Relaxed structures: TaGe2

The outermost plane of Ge on both faces of a (0001) film of TaGe2 was replaced by Al, Si or As. The film has 12 atoms in its cell. They relaxed, at the in-plane lattice that an earlier step gave it.

A (0001) film of TaGe2, about 9 Å thick, with Al for the outermost Ge, relaxed in PBEsol (GPAW):
12
Lattice="4.9417 0 0 -2.4709 4.2796 0 0 0 20.1013" pbc="T T F"
Al -0.018 1.409 6.538
Al 2.506 2.843 6.54
Ta 0.011 4.261 6.8
Ge 3.743 0.739 8.901
Ta 1.222 2.159 8.937
Ge -1.285 3.572 8.903
Ge 1.199 0.739 11.2
Ta -1.222 2.159 11.164
Ge 1.285 3.572 11.199
Ta -0.011 4.261 13.301
Al 0.018 1.409 13.564
Al 2.436 2.843 13.562

A (0001) film of TaGe2, about 9 Å thick, with Si for the outermost Ge, relaxed in PBEsol (GPAW):
12
Lattice="4.9417 0 0 -2.4709 4.2796 0 0 0 20.1013" pbc="T T F"
Si 0.098 1.64 6.6
Si 2.42 2.775 6.605
Ta 2.425 0.097 6.797
Ge 3.804 0.641 8.884
Ge -1.242 3.511 8.893
Ta 1.321 2.038 8.955
Ta 3.62 2.038 11.146
Ge 1.138 0.641 11.218
Ge 1.242 3.511 11.208
Ta 2.517 0.097 13.304
Si -0.098 1.64 13.501
Si 2.522 2.775 13.496

A (0001) film of TaGe2, about 9 Å thick, with As for the outermost Ge, relaxed in PBEsol (GPAW):
12
Lattice="4.9417 0 0 -2.4709 4.2796 0 0 0 20.1013" pbc="T T F"
As 0.032 1.467 6.489
As 2.438 2.813 6.489
Ta 2.471 0 6.87
Ge 3.757 0.726 8.945
Ta 1.235 2.14 8.863
Ge -1.286 3.555 8.945
Ge 1.185 0.726 11.157
Ta -1.235 2.14 11.238
Ge 1.286 3.555 11.157
Ta 2.471 0 13.232
As -0.032 1.467 13.612
As 2.503 2.813 13.612
